Relaxed structures: TiSiO4

In TiSiO4, every Ti atom was replaced by Zr, Sn or Hf. Each began in the structure of TiSiO4, and the atoms and the lattice relaxed within its symmetry.

ZrSiO4 (F-43m), held on the lattice of TiSiO4, relaxed in PBEsol (VASP):
{"group": "F-43m", "cell": {"a": 7.908}, "sites": [["O", "16e", 0.1142, 0.1142, 0.3858], ["Si", "4b", 0, 0, 0.5], ["Zr", "4c", 0.25, 0.25, 0.25]]}
